Computed properties of Sn2Pt3S2Se8 (P-3m1)

Sn2Pt3S2Se8 was built from Zr2Pt3S2Se8 (P-3m1; itself made from PtSe2 by substitution) by replacing Zr by Sn.

The geometry is from PBE+D3(BJ) (VASP, 450 eV cutoff) under symmetry constraints. Single-point runs followed with r2SCAN+rVV10 (VASP).

Computing times, on virtual CPUs of a shared server
Method | k-points | One run
PBE+D3(BJ) (VASP) | 10×10×1 | 2.1 min on 4 CPUs
r2SCAN+rVV10 (VASP) | 10×10×1 | 24 min on 4 CPUs
One run is the wall time to compute the 15-atom cell from scratch, at fixed geometry with those k-points, plus any analysis of its bands, orbitals and charges, which differs between methods.

The density of states is a broadened average over interpolated bands, and can be 20% or more from the value at the Fermi level itself. The formation energy's elemental references include the S8 molecule.

The crystal is trigonal (P-3m1). Its primitive cell in POSCAR format:
Sn2Pt3S2Se8
1.0
1.8853 0 3.2655
1.8853 0 -3.2655
0 26.1911 0
S Se Sn Pt
2 8 2 3
Direct
0.3333 0.6667 0.8577
0.6667 0.3333 0.1423
0.6667 0.3333 0.9512
0.3333 0.6667 0.0488
0.6667 0.3333 0.3588
0.3333 0.6667 0.2597
0.6667 0.3333 0.5436
0.3333 0.6667 0.4564
0.6667 0.3333 0.7403
0.3333 0.6667 0.6412
0 0 0.8022
0 0 0.1978
0 0 0
0 0 0.408
0 0 0.592

Property | Method and value
Formation energy (eV/atom) | PBE+D3(BJ) gives −0.395
Volume per atom (Å³) | PBE+D3(BJ) gives 21.50
Density of states within 0.4 eV of E_F (states/eV per atom) | PBE+D3(BJ) gives 0.20, r2SCAN+rVV10 gives 0.15

It has no band gap in PBE+D3(BJ).